Relaxed structures: CoCu2Al

One point defect at a time was put into CoCu2Al: Al vacancy; Cu vacancy. The perfect cell has 36 atoms. Its lattice was held, and the atoms relaxed.

A neutral Al vacancy in CoCu2Al (R-3m), 36-atom cell, spin-polarized, relaxed in PBEsol:
{"group": "C2/m", "cell": {"a": 13.445, "b": 7.762, "c": 8.773, "beta": 109.91}, "sites": [["Al", "4h", 0, 0.3255, 0.5], ["Al", "4i", 0.1664, 0.5, 0.4986], ["Al", "8j", 0.1628, 0.1628, 0.5001], ["Co", "2a", 0, 0, 0], ["Co", "4g", 0, 0.3346, 0], ["Co", "4i", 0.1662, 0.5, 0.9988], ["Co", "8j", 0.1667, 0.1661, 0.0005], ["Cu", "4i", 0.0005, 0.5, 0.7528], ["Cu", "4i", 0.165, 0, 0.2479], ["Cu", "4i", 0.1672, 0, 0.7554], ["Cu", "8j", 0.0017, 0.1656, 0.7554], ["Cu", "8j", 0.1658, 0.3337, 0.2462], ["Cu", "8j", 0.1666, 0.3314, 0.7523]]}

A neutral Cu vacancy in CoCu2Al (R-3m), 36-atom cell, spin-polarized, relaxed in PBEsol:
35
Lattice="-7.7623 0 0 3.8811 -6.7223 0 2.5874 -1.4939 8.2486" pbc="T T T"
Co -1.304 -2.235 -0.001
Cu -2.593 -5.972 2.016
Cu 0.004 -5.976 2.016
Cu 2.588 -5.975 2.04
Cu -3.881 -3.736 2.04
Cu -1.298 -3.744 2.018
Cu 1.298 -3.737 2.027
Cu -5.172 -1.498 2.016
Cu -2.597 -1.489 2.034
Cu 0.006 -1.486 2.018
Al -2.581 -7.465 4.147
Al -1.294 -5.236 4.147
Al 1.287 -5.232 4.143
Al 3.888 -5.232 4.147
Al -2.585 -2.986 4.125
Al -0.003 -2.986 4.112
Al 2.587 -2.98 4.143
Al -1.294 -0.75 4.125
Al -0.008 -7.465 4.159
Cu 1.279 -6.723 6.223
Cu 3.901 -6.724 6.222
Cu -2.576 -4.498 6.222
Cu -0.008 -4.493 6.218
Cu 2.585 -4.48 6.227
Cu -3.888 -2.227 6.223
Cu -1.292 -2.242 6.221
Cu 1.3 -2.228 6.218
Co -1.299 -8.181 8.222
Co 1.282 -8.21 8.242
Co 3.898 -8.212 8.241
Co -2.559 -5.992 8.231
Co -0.034 -5.988 8.222
Co 2.59 -5.981 8.24
Co -1.289 -3.751 8.241
Co -3.876 -3.734 8.24
